Computed properties of ScVHg (I4mm)

The starting structure is that of Hf2Zn (I4/mmm), with Hf replaced by equal parts of Sc and V and Zn replaced by Hg in one ordered arrangement.

Method
We optimised the atoms and lattice with plane-wave PBEsol in VASP, keeping the symmetry. We then ran r2SCAN (VASP) on the result. For comparison we relaxed it with the machine-learned potential PET-OMat-S.

Computing times, on virtual CPUs of a shared server
Method | k-points | One run
PBEsol (VASP) | 13×13×13 | 2.8 min on 2 CPUs
r2SCAN (VASP) | 13×13×13 | 9.2 min on 4 CPUs
PET-OMat-S | n/a | under 1 s on 1 CPU
One run is the wall time to compute the 3-atom cell from scratch, at fixed geometry with those k-points, plus any analysis of its bands, orbitals and charges, which differs between methods.

A machine-learned potential finds that this structure, once disturbed, distorts and gains at least 42 meV per atom. Bulk ScVHg was computed with parallel spins. At its relaxed geometry under PBEsol, the lower of two antiparallel starts ends about 35 meV per magnetic atom lower, so the moment, gap and stability given are not the ground state's.

Structure
The crystal is tetragonal (I4mm). Its primitive cell in POSCAR format:
ScVHg
1.0
0 -2.9812 0
-2.9812 0 0
1.4906 -1.4906 -6.1591
Sc V Hg
1 1 1
Direct
0.3262 0.6738 0.3477
0.6653 0.3347 0.6693
0.0085 0.9915 0.983

Properties
Formation energy (eV/atom): PBEsol gives 0.061, PET-OMat-S gives 0.109
Spin moment per atom (μB): PBEsol gives 0.22, r2SCAN gives 0.33
Volume per atom (Å³): PBEsol gives 18.25, PET-OMat-S gives 19.17
Bulk modulus (GPa): PET-OMat-S gives 91

It has no band gap in PBEsol, and the states at the Fermi level are mainly V d. Local-orbital PBEsol in the program SIESTA disagrees on the formation energy, giving −0.187 eV/atom.

Stability
At 0 K, PET-OMat-S finds it unstable, with imaginary vibration in a supercell of 12 atoms (down to 71i cm⁻¹). In PBEsol it is unstable against its elements.